Relaxed structures: MoNiAl10

In MoNiAl10, one Ni atom in 4 was replaced by Mn, Fe or Pd. All runs used one cell of 48 atoms, in which the atoms and the lattice relaxed.

MoNiAl10 (R-3), relaxed in r2SCAN (our DFT code):
{"group": "R-3", "cell": {"a": 4.894, "c": 25.956}, "sites": [["Al", "6c", 0, 0, 0.1697], ["Al", "6c", 0, 0, 0.3329], ["Al", "18f", 0.0029, 0.6517, 0.2489], ["Mo", "3a", 0, 0, 0], ["Ni", "3b", 0, 0, 0.5]]}

MoNiAl10 (R-3), relaxed in PBEsol (our DFT code):
{"group": "R-3", "cell": {"a": 4.913, "c": 25.884}, "sites": [["Al", "6c", 0, 0, 0.17], ["Al", "6c", 0, 0, 0.3327], ["Al", "18f", 0.0026, 0.3532, 0.2489], ["Mo", "3a", 0, 0, 0], ["Ni", "3b", 0, 0, 0.5]]}

MoNiAl10 (R-3), relaxed in SOGGA (VASP):
{"group": "R-3", "cell": {"a": 4.894, "c": 25.936}, "sites": [["Al", "6c", 0, 0, 0.1697], ["Al", "6c", 0, 0, 0.3327], ["Al", "18f", 0.0028, 0.6513, 0.249], ["Mo", "3a", 0, 0, 0], ["Ni", "3b", 0, 0, 0.5]]}

MoNiAl10 (R-3), relaxed in r2SCAN+rVV10 (our DFT code):
{"group": "R-3", "cell": {"a": 4.885, "c": 25.935}, "sites": [["Al", "6c", 0, 0, 0.1697], ["Al", "6c", 0, 0, 0.3329], ["Al", "18f", 0.0031, 0.6521, 0.2489], ["Mo", "3a", 0, 0, 0], ["Ni", "3b", 0, 0, 0.5]]}

MoNiAl10 (R-3), relaxed in HSE06 (our DFT code):
{"group": "R-3", "cell": {"a": 4.941, "c": 25.769}, "sites": [["Al", "6c", 0, 0, 0.1711], ["Al", "6c", 0, 0, 0.3326], ["Al", "18f", 0.0012, 0.3573, 0.2488], ["Mo", "3a", 0, 0, 0], ["Ni", "3b", 0, 0, 0.5]]}

Mn substituting for Ni in MoNiAl10 (R-3), 1 in 4, relaxed in r2SCAN (our DFT code):
{"group": "R-3", "cell": {"a": 9.751, "c": 26.006}, "sites": [["Al", "6c", 0, 0, 0.1698], ["Al", "6c", 0, 0, 0.3319], ["Al", "18f", 0.0006, 0.5016, 0.3329], ["Al", "18f", 0.0006, 0.1761, 0.2487], ["Al", "18f", 0.0037, 0.325, 0.7508], ["Al", "18f", 0.005, 0.5043, 0.1691], ["Al", "18f", 0.0052, 0.1681, 0.9154], ["Al", "18f", 0.0057, 0.8418, 0.4175], ["Mn", "3b", 0, 0, 0.5], ["Mo", "3a", 0, 0, 0], ["Mo", "9e", 0, 0.5, 0], ["Ni", "9d", 0, 0.5, 0.5]]}

Mn substituting for Ni in MoNiAl10 (R-3), 1 in 4, relaxed in PBEsol (our DFT code):
{"group": "R-3", "cell": {"a": 9.787, "c": 25.933}, "sites": [["Al", "6c", 0, 0, 0.1684], ["Al", "6c", 0, 0, 0.3299], ["Al", "18f", 0.0006, 0.4988, 0.8327], ["Al", "18f", 0.0009, 0.8236, 0.7486], ["Al", "18f", 0.0039, 0.6799, 0.2509], ["Al", "18f", 0.0052, 0.5008, 0.6695], ["Al", "18f", 0.0056, 0.8379, 0.4154], ["Al", "18f", 0.0074, 0.1642, 0.9174], ["Mn", "3a", 0, 0, 0], ["Mo", "3b", 0, 0, 0.5], ["Mo", "9d", 0, 0.5, 0.5], ["Ni", "9e", 0, 0.5, 0]]}

Mn substituting for Ni in MoNiAl10 (R-3), 1 in 4, relaxed in SOGGA (VASP):
{"group": "R-3", "cell": {"a": 9.752, "c": 25.977}, "sites": [["Al", "6c", 0, 0, 0.1683], ["Al", "6c", 0, 0, 0.3302], ["Al", "18f", 0.0006, 0.4989, 0.8328], ["Al", "18f", 0.0006, 0.8244, 0.7488], ["Al", "18f", 0.0037, 0.6789, 0.2508], ["Al", "18f", 0.0048, 0.5007, 0.6692], ["Al", "18f", 0.0054, 0.8374, 0.4154], ["Al", "18f", 0.0064, 0.1641, 0.9174], ["Mn", "3a", 0, 0, 0], ["Mo", "3b", 0, 0, 0.5], ["Mo", "9d", 0, 0.5, 0.5], ["Ni", "9e", 0, 0.5, 0]]}

Mn substituting for Ni in MoNiAl10 (R-3), 1 in 4, relaxed in r2SCAN+rVV10 (our DFT code):
{"group": "R-3", "cell": {"a": 9.734, "c": 25.985}, "sites": [["Al", "6c", 0, 0, 0.1698], ["Al", "6c", 0, 0, 0.3319], ["Al", "18f", 0.0005, 0.1759, 0.2487], ["Al", "18f", 0.0006, 0.5016, 0.3329], ["Al", "18f", 0.0037, 0.3252, 0.7508], ["Al", "18f", 0.0049, 0.5042, 0.1691], ["Al", "18f", 0.0051, 0.1682, 0.9154], ["Al", "18f", 0.0056, 0.8417, 0.4175], ["Mn", "3b", 0, 0, 0.5], ["Mo", "3a", 0, 0, 0], ["Mo", "9e", 0, 0.5, 0], ["Ni", "9d", 0, 0.5, 0.5]]}

Mn substituting for Ni in MoNiAl10 (R-3), 1 in 4, relaxed in HSE06 (our DFT code):
{"group": "R-3", "cell": {"a": 9.833, "c": 25.824}, "sites": [["Al", "6c", 0, 0, 0.1687], ["Al", "6c", 0, 0, 0.3289], ["Al", "18f", 0.0005, 0.5024, 0.8326], ["Al", "18f", 0.0017, 0.1803, 0.7485], ["Al", "18f", 0.0039, 0.3213, 0.251], ["Al", "18f", 0.0057, 0.1669, 0.4152], ["Al", "18f", 0.0078, 0.5068, 0.6702], ["Al", "18f", 0.0093, 0.8449, 0.9173], ["Mn", "3a", 0, 0, 0], ["Mo", "3b", 0, 0, 0.5], ["Mo", "9d", 0, 0.5, 0.5], ["Ni", "9e", 0, 0.5, 0]]}

Fe substituting for Ni in MoNiAl10 (R-3), 1 in 4, relaxed in r2SCAN (our DFT code):
{"group": "R-3", "cell": {"a": 9.759, "c": 25.969}, "sites": [["Al", "6c", 0, 0, 0.1676], ["Al", "6c", 0, 0, 0.3301], ["Al", "18f", 0.0003, 0.8244, 0.7488], ["Al", "18f", 0.0004, 0.4991, 0.8329], ["Al", "18f", 0.0033, 0.6784, 0.2509], ["Al", "18f", 0.0041, 0.5004, 0.6693], ["Al", "18f", 0.0059, 0.8377, 0.4153], ["Al", "18f", 0.0065, 0.1639, 0.9177], ["Fe", "3a", 0, 0, 0], ["Mo", "3b", 0, 0, 0.5], ["Mo", "9d", 0, 0.5, 0.5], ["Ni", "9e", 0, 0.5, 0]]}

Fe substituting for Ni in MoNiAl10 (R-3), 1 in 4, relaxed in PBEsol (our DFT code):
{"group": "R-3", "cell": {"a": 9.796, "c": 25.894}, "sites": [["Al", "6c", 0, 0, 0.168], ["Al", "6c", 0, 0, 0.3299], ["Al", "18f", 0.0005, 0.5015, 0.8327], ["Al", "18f", 0.0005, 0.177, 0.7487], ["Al", "18f", 0.0034, 0.3239, 0.2509], ["Al", "18f", 0.0043, 0.5036, 0.6696], ["Al", "18f", 0.0066, 0.1679, 0.4153], ["Al", "18f", 0.008, 0.8438, 0.9176], ["Fe", "3a", 0, 0, 0], ["Mo", "3b", 0, 0, 0.5], ["Mo", "9d", 0, 0.5, 0.5], ["Ni", "9e", 0, 0.5, 0]]}

Fe substituting for Ni in MoNiAl10 (R-3), 1 in 4, relaxed in SOGGA (VASP):
{"group": "R-3", "cell": {"a": 9.762, "c": 25.941}, "sites": [["Al", "6c", 0, 0, 0.1698], ["Al", "6c", 0, 0, 0.3322], ["Al", "18f", 0.0003, 0.176, 0.2489], ["Al", "18f", 0.0004, 0.5013, 0.3327], ["Al", "18f", 0.0033, 0.3247, 0.7509], ["Al", "18f", 0.0039, 0.5034, 0.1694], ["Al", "18f", 0.0062, 0.1681, 0.9154], ["Al", "18f", 0.007, 0.8429, 0.4176], ["Fe", "3b", 0, 0, 0.5], ["Mo", "3a", 0, 0, 0], ["Mo", "9e", 0, 0.5, 0], ["Ni", "9d", 0, 0.5, 0.5]]}

Fe substituting for Ni in MoNiAl10 (R-3), 1 in 4, relaxed in r2SCAN+rVV10 (our DFT code):
{"group": "R-3", "cell": {"a": 9.742, "c": 25.949}, "sites": [["Al", "6c", 0, 0, 0.1676], ["Al", "6c", 0, 0, 0.3302], ["Al", "18f", 0.0002, 0.1756, 0.7488], ["Al", "18f", 0.0004, 0.5012, 0.8329], ["Al", "18f", 0.0033, 0.3251, 0.2509], ["Al", "18f", 0.004, 0.5036, 0.6693], ["Al", "18f", 0.0059, 0.1683, 0.4153], ["Al", "18f", 0.0063, 0.8424, 0.9177], ["Fe", "3a", 0, 0, 0], ["Mo", "3b", 0, 0, 0.5], ["Mo", "9d", 0, 0.5, 0.5], ["Ni", "9e", 0, 0.5, 0]]}

Fe substituting for Ni in MoNiAl10 (R-3), 1 in 4, relaxed in HSE06 (our DFT code):
{"group": "R-3", "cell": {"a": 9.847, "c": 25.772}, "sites": [["Al", "6c", 0, 0, 0.1711], ["Al", "6c", 0, 0, 0.3319], ["Al", "18f", 0.0004, 0.4984, 0.3326], ["Al", "18f", 0.0012, 0.8213, 0.2486], ["Al", "18f", 0.003, 0.6821, 0.751], ["Al", "18f", 0.0061, 0.5005, 0.1704], ["Al", "18f", 0.0071, 0.8399, 0.9151], ["Al", "18f", 0.0102, 0.1643, 0.4176], ["Fe", "3b", 0, 0, 0.5], ["Mo", "3a", 0, 0, 0], ["Mo", "9e", 0, 0.5, 0], ["Ni", "9d", 0, 0.5, 0.5]]}

Pd substituting for Ni in MoNiAl10 (R-3), 1 in 4, relaxed in r2SCAN (our DFT code):
{"group": "R-3", "cell": {"a": 9.808, "c": 26.032}, "sites": [["Al", "6c", 0, 0, 0.167], ["Al", "6c", 0, 0, 0.3303], ["Al", "18f", 0.0007, 0.3248, 0.251], ["Al", "18f", 0.0009, 0.5, 0.1668], ["Al", "18f", 0.0018, 0.8267, 0.2508], ["Al", "18f", 0.0054, 0.5017, 0.3303], ["Al", "18f", 0.0055, 0.8382, 0.9166], ["Al", "18f", 0.0099, 0.1684, 0.4156], ["Mo", "3b", 0, 0, 0.5], ["Mo", "9d", 0, 0.5, 0.5], ["Ni", "9e", 0, 0.5, 0], ["Pd", "3a", 0, 0, 0]]}

Pd substituting for Ni in MoNiAl10 (R-3), 1 in 4, relaxed in PBEsol (our DFT code):
{"group": "R-3", "cell": {"a": 9.843, "c": 25.961}, "sites": [["Al", "6c", 0, 0, 0.17], ["Al", "6c", 0, 0, 0.3328], ["Al", "18f", 0.0004, 0.3236, 0.751], ["Al", "18f", 0.001, 0.5001, 0.667], ["Al", "18f", 0.0017, 0.8256, 0.7508], ["Al", "18f", 0.0052, 0.5014, 0.83], ["Al", "18f", 0.0064, 0.839, 0.4166], ["Al", "18f", 0.0109, 0.1683, 0.9156], ["Mo", "3a", 0, 0, 0], ["Mo", "9e", 0, 0.5, 0], ["Ni", "9d", 0, 0.5, 0.5], ["Pd", "3b", 0, 0, 0.5]]}

Pd substituting for Ni in MoNiAl10 (R-3), 1 in 4, relaxed in SOGGA (VASP):
{"group": "R-3", "cell": {"a": 9.805, "c": 26.011}, "sites": [["Al", "6c", 0, 0, 0.1697], ["Al", "6c", 0, 0, 0.3328], ["Al", "18f", 0.0007, 0.676, 0.7509], ["Al", "18f", 0.0009, 0.5009, 0.667], ["Al", "18f", 0.0018, 0.1753, 0.7508], ["Al", "18f", 0.0049, 0.5034, 0.8303], ["Al", "18f", 0.0058, 0.1673, 0.4165], ["Al", "18f", 0.0099, 0.8416, 0.9157], ["Mo", "3a", 0, 0, 0], ["Mo", "9e", 0, 0.5, 0], ["Ni", "9d", 0, 0.5, 0.5], ["Pd", "3b", 0, 0, 0.5]]}

Pd substituting for Ni in MoNiAl10 (R-3), 1 in 4, relaxed in r2SCAN+rVV10 (our DFT code):
{"group": "R-3", "cell": {"a": 9.79, "c": 26.011}, "sites": [["Al", "6c", 0, 0, 0.1696], ["Al", "6c", 0, 0, 0.333], ["Al", "18f", 0.0008, 0.325, 0.751], ["Al", "18f", 0.0009, 0.5, 0.6668], ["Al", "18f", 0.0019, 0.8269, 0.7508], ["Al", "18f", 0.0053, 0.5017, 0.8303], ["Al", "18f", 0.0054, 0.8381, 0.4166], ["Al", "18f", 0.0097, 0.1685, 0.9156], ["Mo", "3a", 0, 0, 0], ["Mo", "9e", 0, 0.5, 0], ["Ni", "9d", 0, 0.5, 0.5], ["Pd", "3b", 0, 0, 0.5]]}

Pd substituting for Ni in MoNiAl10 (R-3), 1 in 4, relaxed in HSE06 (our DFT code):
{"group": "R-3", "cell": {"a": 9.9, "c": 25.851}, "sites": [["Al", "6c", 0, 0, 0.1672], ["Al", "6c", 0, 0, 0.329], ["Al", "18f", 0.0006, 0.321, 0.7489], ["Al", "18f", 0.001, 0.1779, 0.2508], ["Al", "18f", 0.0011, 0.5011, 0.1671], ["Al", "18f", 0.0055, 0.5046, 0.329], ["Al", "18f", 0.0083, 0.1679, 0.9166], ["Al", "18f", 0.0133, 0.8454, 0.4154], ["Mo", "3b", 0, 0, 0.5], ["Mo", "9d", 0, 0.5, 0.5], ["Ni", "9e", 0, 0.5, 0], ["Pd", "3a", 0, 0, 0]]}
